Crystal record: TaWCrN3 (P-6)

TaWCrN3 was modelled from TaWMoN3 (P-6; itself made from TaN by substitution) by replacing Mo by Cr.

We optimised the atoms and lattice with plane-wave PBEsol in VASP, keeping the symmetry. We then ran r2SCAN (VASP) on the result. For comparison we relaxed it with the machine-learned potential MACE-MPA-0.

Computing times, on virtual CPUs of a shared server
Method | k-points | One run
PBEsol (VASP) | 8×8×13 | 2.9 min on 1 CPU
r2SCAN (VASP) | 8×8×13 | 3.2 min on 2 CPUs
MACE-MPA-0 | n/a | under 1 s on 1 CPU
One run is the wall time to compute the 6-atom cell from scratch, at fixed geometry with those k-points, plus any analysis of its bands, orbitals and charges, which differs between methods.

The density of states is a broadened average over interpolated bands, and can be 20% or more from the value at the Fermi level itself. Bulk TaWCrN3 was computed with parallel spins. At its relaxed geometry under PBEsol, the lower of two antiparallel starts ends about 55 meV per magnetic atom higher, and no other order was tried.

The crystal is hexagonal (P-6). Its primitive cell in extended XYZ format, in Å:
6
Lattice="5.0497 0 0 -2.5248 4.3731 0 0 0 2.8093" pbc="T T T"
N 2.015 0.01 0
N 1.526 2.623 0
N 4.034 1.74 0
Cr 2.525 1.458 1.405
Ta 0 0 0
W 0 2.915 1.405

At 0 K, MACE-MPA-0 finds it unstable against strain.

Formation energy (eV/atom): PBEsol gives −0.631, MACE-MPA-0 gives −0.407
Spin moment per atom (μB): PBEsol gives 0.35, r2SCAN gives 0.36
Volume per atom (Å³): PBEsol gives 10.34, MACE-MPA-0 gives 10.19
Density of states at E_F (states/eV per atom): PBEsol gives 0.46, r2SCAN gives 0.34

It has no band gap in PBEsol.